Computed properties of In2Au4AsBi (I4/mmm)

This crystal was modelled from In2Au4SbBi (Fmmm) by replacing Sb by As.

Method
PBEsol: plane-wave DFT (our DFT code), gave the structure
HSE06: hybrid DFT (our DFT code), relaxed for itself
PET-OMat-S: machine-learned potential, relaxed for itself
r2SCAN: meta-GGA DFT (our DFT code), relaxed for itself

Computing times, on virtual CPUs of a shared Intel Xeon server
Method | k-points | One run
PBEsol (our DFT code) | 7×7×7 | 75 s on 1 CPU
MVS (VASP) | 7×7×7 | not given
r2SCAN (our DFT code) | 7×7×7 | 2 min on 1 CPU
HSE06 (our DFT code) | 6×6×6 | 2 min on 8 CPUs
HISS (our DFT code) | 6×6×6 | 1.8 min on 8 CPUs
PET-OMat-S | n/a | under 1 s on 1 CPU
One run is the wall time to compute the 8-atom cell from scratch, at fixed geometry with those k-points, plus any analysis of its bands, orbitals and charges, which differs between methods.

A machine-learned potential finds that this structure, once disturbed, distorts and gains at least 45 meV per atom. PBEsol: This metal's phonons change too much with the k-mesh or smearing to give. HSE06 tends to make a metal's bands too wide and its moments too large, so a GGA is often nearer to measurement. The density of states is a broadened average over interpolated bands, and can be 20% or more from the value at the Fermi level itself.

Structure
The crystal is tetragonal (I4/mmm). Its primitive cell in extended XYZ format, in Å:
8
Lattice="0 3.9718 5.6234 3.9718 0 5.6234 3.9718 3.9718 0" pbc="T T T"
In 1.986 1.986 2.812
In 5.958 5.958 8.435
As 3.972 3.972 5.623
Au 1.986 1.986 0
Au 1.986 1.986 5.623
Au 3.972 3.972 2.974
Au 3.972 3.972 8.273
Bi 0 0 0

Stability
At 0 K, PBEsol finds no imaginary vibration at the zone centre, though HSE06 finds it unstable, with imaginary vibration at the zone centre (down to 37i cm⁻¹).

Properties
Formation energy (eV/atom): PBEsol gives −0.012, HSE06 gives 0.011, PET-OMat-S gives −0.031, r2SCAN gives −0.042
Volume per atom (Å³): PBEsol gives 22.18, HSE06 gives 22.71, PET-OMat-S gives 23.56, r2SCAN gives 22.76
Bulk modulus (GPa): PBEsol gives 87, r2SCAN gives 81
Density of states at E_F (states/eV per atom): PBEsol gives 0.47, HSE06 gives 0.31, r2SCAN gives 0.46

It has no band gap in PBEsol. It has none in HSE06 or HISS either. With 10×10×10 k-points in place of 7×7×7, PBEsol gives a density of states at E_F of 0.39 states/eV per atom.